LiNiO6Cl (P312)

LiNiO6Cl was built from LiNiO6I (P312; itself made from NaNiO6I by substitution) by replacing I by Cl.

Structure relaxed by PBE in the program VASP. Relaxed separately: the machine-learned potential SevenNet-l3i5.

Computing times, on virtual CPUs of a shared server
Method | k-points | One run
PBE (VASP) | 6×6×6 | 92 s on 1 CPU
SevenNet-l3i5 | n/a | 1.1 s on 1 CPU
One run is the wall time to compute the 9-atom cell from scratch, at fixed geometry with those k-points, plus any analysis of its bands, orbitals and charges, which differs between methods.

The properties listed below are for a state with no moment on Ni.

Property | Method and value
Band gap (eV) | PBE gives 1.09
Formation energy (eV/atom) | PBE gives −0.238
Volume per atom (Å³) | PBE gives 9.97, SevenNet-l3i5 gives 10.37
Highest TO phonon at Γ (cm⁻¹) | PBE gives 701, SevenNet-l3i5 gives 608

In PBE the gap is indirect; the valence edge is mainly O p and Ni d; the conduction edge is mainly O p and Ni d.

At 0 K, PBE finds no imaginary vibration at the zone centre, though SevenNet-l3i5 finds it unstable, with imaginary vibration at the zone centre (down to 311i cm⁻¹).

data_LiNiO6Cl
_symmetry_space_group_name_H-M 'P312'
_symmetry_Int_Tables_number 149
_cell_length_a 4.683
_cell_length_b 4.683
_cell_length_c 4.724
_cell_angle_alpha 90
_cell_angle_beta 90
_cell_angle_gamma 120
loop_
_atom_site_label
_atom_site_fract_x
_atom_site_fract_y
_atom_site_fract_z
Li1 0.3333 0.6667 0
O1 0.3044 0.2816 0.2926
Ni1 0.6667 0.3333 0.5
Cl1 0 0 0.5

Li has 6 O at 2.22 Å; Ni has 6 O at 1.87 Å; Cl has 6 O at 1.69 Å.